K2SnSb2 (Ibam)

The starting structure is a calculated one from the Alexandria database (agm002217595).

Structure relaxed by HSE06 in the program VASP. Relaxed separately: r2SCAN (VASP) and the machine-learned potential PET-OMAD-S.

Computing times, on virtual CPUs of a shared Intel Xeon server
Method | k-points | One run
HSE06 (VASP) | 2×2×2 | 4.8 min on 8 CPUs
r2SCAN (VASP) | 5×5×5 | 4.8 min on 4 CPUs
rSCAN (VASP) | 5×5×5 | 12 min on 2 CPUs
PBE0 (VASP) | 2×2×2 | 4.9 min on 6 CPUs
PET-OMAD-S | n/a | under 1 s on 1 CPU
One run is the wall time to compute the 10-atom cell from scratch, at fixed geometry with those k-points, plus any analysis of its bands, orbitals and charges, which differs between methods. Semilocal runs correct the energies, forces and stresses of HSE06 (VASP) and PBE0 (VASP) for a coarse k-mesh, and a single run's time leaves them out.

Spin-orbit coupling is left out of the properties listed below, though the crystal holds Sb. The HSE06 k-mesh is coarse, which can put its gap about 0.05 eV off.

The crystal is orthorhombic (Ibam). Its primitive cell in POSCAR format:
K2SnSb2
1.0
-3.7807 7.2002 3.7539
3.7807 -7.2002 3.7539
3.7807 7.2002 -3.7539
K Sn Sb
4 2 4
Direct
0.8612 0.6677 0.5289
0.1388 0.3323 0.4711
0.6388 0.1677 0.8066
0.3612 0.8323 0.1934
0.75 0.75 0
0.25 0.25 0
0.611 0.6854 0.2964
0.389 0.3146 0.7036
0.889 0.1854 0.0744
0.111 0.8146 0.9256

Band gap (eV): HSE06 gives 1.18, r2SCAN gives 0.72
Formation energy (eV/atom): HSE06 gives −0.400, r2SCAN gives −0.459, PET-OMAD-S gives −0.337
Volume per atom (Å³): HSE06 gives 40.88, r2SCAN gives 40.58, PET-OMAD-S gives 39.26
Bulk modulus (GPa): PET-OMAD-S gives 15
Harmonic-mean electron mass (m_e): HSE06 gives 0.904, r2SCAN gives 0.856

In HSE06 the gap is direct; the valence edge is mainly Sb p; the conduction edge is mainly Sb p and Sn s. PBE0 typically makes a semiconductor's gap 0.5 eV too wide. The hybrid PBE0 in the program VASP disagrees on the band gap, giving 1.80 eV. OFR2 in the program VASP has no result, as it failed a test of convergence.

At 0 K, PET-OMAD-S finds no imaginary vibration in a supercell of 80 atoms.